Relaxed structures: V3GeN

In V3GeN, one N atom in 6 was replaced by B, C or O. All runs used one cell of 30 atoms, in which the atoms and the lattice relaxed.

V3GeN (Cmcm), relaxed in r2SCAN:
{"group": "Cmcm", "cell": {"a": 3.025, "b": 10.052, "c": 7.719}, "sites": [["Ge", "4c", 0, 0.2584, 0.75], ["N", "4a", 0, 0, 0], ["V", "4c", 0, 0.0345, 0.25], ["V", "8f", 0, 0.3736, 0.0461]]}

B substituting for N in V3GeN (Cmcm), 1 in 6, relaxed in r2SCAN:
{"group": "C2/m", "cell": {"a": 9.957, "b": 9.157, "c": 7.767, "beta": 90.76}, "sites": [["B", "2c", 0, 0, 0.5], ["Ge", "4i", 0.2454, 0.5, 0.2501], ["Ge", "8j", 0.2428, 0.1652, 0.2468], ["N", "2a", 0, 0, 0], ["N", "4g", 0, 0.3337, 0], ["N", "4h", 0, 0.3326, 0.5], ["V", "4i", 0.0388, 0, 0.2439], ["V", "4i", 0.1257, 0.5, 0.9546], ["V", "4i", 0.1277, 0.5, 0.5444], ["V", "8j", 0.0385, 0.3334, 0.2512], ["V", "8j", 0.126, 0.1679, 0.9508], ["V", "8j", 0.1324, 0.1715, 0.545]]}

B substituting for N in V3GeN (Cmcm), 1 in 6, relaxed in PBEsol:
{"group": "C2/m", "cell": {"a": 9.917, "b": 9.06, "c": 7.753, "beta": 90.45}, "sites": [["B", "2c", 0, 0, 0.5], ["Ge", "4i", 0.2459, 0.5, 0.2506], ["Ge", "8j", 0.2435, 0.1652, 0.2473], ["N", "2a", 0, 0, 0], ["N", "4g", 0, 0.3337, 0], ["N", "4h", 0, 0.3327, 0.5], ["V", "4i", 0.0387, 0, 0.2434], ["V", "4i", 0.1262, 0.5, 0.9569], ["V", "4i", 0.1269, 0.5, 0.544], ["V", "8j", 0.0376, 0.3333, 0.2508], ["V", "8j", 0.1262, 0.1677, 0.953], ["V", "8j", 0.1318, 0.1719, 0.5446]]}

C substituting for N in V3GeN (Cmcm), 1 in 6, relaxed in r2SCAN:
{"group": "C2/m", "cell": {"a": 10.022, "b": 9.106, "c": 7.731, "beta": 90.5}, "sites": [["C", "2c", 0, 0, 0.5], ["Ge", "4i", 0.2425, 0.5, 0.2495], ["Ge", "8j", 0.2423, 0.1662, 0.2486], ["N", "2a", 0, 0, 0], ["N", "4g", 0, 0.3334, 0], ["N", "4h", 0, 0.3323, 0.5], ["V", "4i", 0.0372, 0, 0.2482], ["V", "4i", 0.1258, 0.5, 0.9533], ["V", "4i", 0.1267, 0.5, 0.5449], ["V", "8j", 0.0363, 0.3333, 0.2506], ["V", "8j", 0.1259, 0.167, 0.9516], ["V", "8j", 0.1286, 0.1674, 0.5447]]}

C substituting for N in V3GeN (Cmcm), 1 in 6, relaxed in PBEsol:
{"group": "C2/m", "cell": {"a": 9.988, "b": 8.997, "c": 7.722, "beta": 90.24}, "sites": [["C", "2c", 0, 0, 0.5], ["Ge", "4i", 0.243, 0.5, 0.25], ["Ge", "8j", 0.2428, 0.1663, 0.249], ["N", "2a", 0, 0, 0], ["N", "4g", 0, 0.3334, 0], ["N", "4h", 0, 0.3324, 0.5], ["V", "4i", 0.0364, 0, 0.2479], ["V", "4i", 0.126, 0.5, 0.9555], ["V", "4i", 0.1261, 0.5, 0.5444], ["V", "8j", 0.035, 0.3332, 0.2503], ["V", "8j", 0.1261, 0.1669, 0.9538], ["V", "8j", 0.128, 0.1675, 0.5443]]}

O substituting for N in V3GeN (Cmcm), 1 in 6, relaxed in r2SCAN:
{"group": "C2/m", "cell": {"a": 9.962, "b": 9.188, "c": 7.703, "beta": 90.97}, "sites": [["Ge", "4i", 0.2461, 0.5, 0.7453], ["Ge", "8j", 0.2416, 0.1669, 0.7488], ["N", "2a", 0, 0, 0], ["N", "4g", 0, 0.3323, 0], ["N", "4h", 0, 0.3405, 0.5], ["O", "2c", 0, 0, 0.5], ["V", "4i", 0.0358, 0, 0.7525], ["V", "4i", 0.1277, 0.5, 0.0413], ["V", "4i", 0.128, 0.5, 0.4504], ["V", "8j", 0.0376, 0.3348, 0.752], ["V", "8j", 0.1231, 0.1752, 0.4521], ["V", "8j", 0.1284, 0.1666, 0.0427]]}

O substituting for N in V3GeN (Cmcm), 1 in 6, relaxed in PBEsol:
{"group": "C2/m", "cell": {"a": 9.956, "b": 9.02, "c": 7.71, "beta": 90.3}, "sites": [["Ge", "4i", 0.2446, 0.5, 0.7484], ["Ge", "8j", 0.2419, 0.1658, 0.7503], ["N", "2a", 0, 0, 0], ["N", "4g", 0, 0.3328, 0], ["N", "4h", 0, 0.3368, 0.5], ["O", "2c", 0, 0, 0.5], ["V", "4i", 0.0321, 0, 0.7515], ["V", "4i", 0.1263, 0.5, 0.0425], ["V", "4i", 0.1273, 0.5, 0.4543], ["V", "8j", 0.0353, 0.334, 0.7506], ["V", "8j", 0.1266, 0.1724, 0.4547], ["V", "8j", 0.1269, 0.1669, 0.0433]]}
